Relaxed structures: Li2PdAl

Films of Li2PdAl with (110) faces were cut to different thicknesses. Each has the bulk's composition, and bare surfaces. The in-plane lattice was held at the bulk's, and all atoms relaxed.

The (110) surface of Li2PdAl (F-43m), 4.3 Å film, relaxed in PBE (Quantum ESPRESSO):
8
Lattice="6.1034 0 0 0 4.3158 0 0 0 15.1569" pbc="T T F"
Li 0.223 2.158 6.082
Li 4.396 0 6.289
Al 2.843 2.158 6.573
Pd 1.694 0 7.023
Pd 4.746 2.158 8.134
Al 5.895 0 8.584
Li 1.344 2.158 8.868
Li 3.274 0 9.075

The (110) surface of Li2PdAl (F-43m), 6.5 Å film, relaxed in PBE (Quantum ESPRESSO):
12
Lattice="6.1034 0 0 0 4.3158 0 0 0 17.3139" pbc="T T F"
Li 0.123 2.158 6.322
Li 4.536 0 6.417
Pd 1.616 0 6.742
Al 2.95 2.158 6.683
Li 3.13 0 8.657
Al 6.037 0 8.657
Li 1.332 2.158 8.657
Pd 4.619 2.158 8.657
Pd 1.616 0 10.572
Al 2.95 2.158 10.63
Li 4.536 0 10.897
Li 0.123 2.158 10.992

The (110) surface of Li2PdAl (F-43m), 8.6 Å film, relaxed in PBE (Quantum ESPRESSO):
16
Lattice="6.1034 0 0 0 4.3158 0 0 0 19.4708" pbc="T T F"
Li 0.111 2.158 6.349
Li 4.524 0 6.413
Al 2.939 2.158 6.579
Pd 1.628 0 6.707
Al 6.094 0 8.647
Pd 4.591 2.158 8.557
Li 3.046 0 8.739
Li 1.481 2.158 8.725
Li 4.533 0 10.745
Li 6.097 2.158 10.732
Al 3.042 2.158 10.824
Pd 1.539 0 10.913
Pd 4.68 2.158 12.764
Al 5.991 0 12.892
Li 3.163 0 13.122
Li 1.473 2.158 13.057

The (110) surface of Li2PdAl (F-43m), 10.8 Å film, relaxed in PBE (Quantum ESPRESSO):
20
Lattice="6.1034 0 0 0 4.3158 0 0 0 21.6278" pbc="T T F"
Li 0.136 2.158 6.291
Li 4.5 0 6.384
Al 2.926 2.158 6.614
Pd 1.63 0 6.753
Pd 4.616 2.158 8.534
Al 6.068 0 8.646
Li 3.09 0 8.775
Li 1.451 2.158 8.77
Pd 1.498 0 10.814
Li 4.625 0 10.814
Al 3.105 2.158 10.814
Li 6.025 2.158 10.814
Li 3.09 0 12.853
Li 1.451 2.158 12.857
Al 6.068 0 12.981
Pd 4.616 2.158 13.094
Pd 1.63 0 14.874
Al 2.926 2.158 15.014
Li 4.5 0 15.243
Li 0.136 2.158 15.337
